Computed properties of EuAu3Ga (I4mm)

EuAu3Ga was modelled from SrAu3Ga (Fmm2) by replacing Sr by Eu.

Method
Structure relaxed by PBEsol in the program VASP. Also run on that structure: PBEsol+SOC (VASP). Relaxed separately: the machine-learned potential MACE-MPA-0.

Computing times, on virtual CPUs of a shared Intel Xeon server
Method | k-points | One run
PBEsol (VASP) | 9×9×9 | 5 min on 6 CPUs
PBEsol+SOC (VASP) | 9×9×9 | 13 min on 16 CPUs
r2SCAN (VASP) | 9×9×9 | 13 min on 16 CPUs
MACE-MPA-0 | n/a | under 1 s on 1 CPU
One run is the wall time to compute the 5-atom cell from scratch, at fixed geometry with those k-points, plus any analysis of its bands, orbitals and charges, which differs between methods.

PBEsol: Without U the 4f levels lie too near the Fermi level. PBEsol+SOC: Without U the 4f levels lie too near the Fermi level; the spins' axis needn't be the easy one; such a functional's orbital moments tend to be too small, by 30 to 50% in metallic Fe and Co and several times over in CoO; the orbital moments and any gap depend on which of an open shell's states the run finds, which needn't be the lowest. Bulk EuAu3Ga was computed with parallel spins. At its relaxed geometry under PBEsol, one antiparallel start ends within 15 meV per magnetic atom, so the true order is left open.

Structure
The crystal is tetragonal (I4mm). Its primitive cell in POSCAR format:
EuAu3Ga
1.0
0 3.005 5.6808
3.005 0 5.6808
3.005 3.005 0
Ga Eu Au
1 1 3
Direct
0.3771 0.3771 0.6229
0.9981 0.9981 0.0019
0.5929 0.5929 0.4071
0.2529 0.2529 0.2471
0.7529 0.7529 0.7471

Properties
Method | Formation energy (eV/atom) | Spin moment per atom (μB) | Volume per atom (Å³) | Bulk modulus (GPa)
PBEsol | −0.558 | 1.39 | 20.52 | n/a
PBEsol+SOC | n/a | 1.37 | n/a | n/a
MACE-MPA-0 | −0.560 | n/a | 22.30 | 67

It has no band gap in PBEsol, and the states at the Fermi level are mainly Eu f.

Stability
At 0 K, MACE-MPA-0 finds a vibration that is very soft or unstable.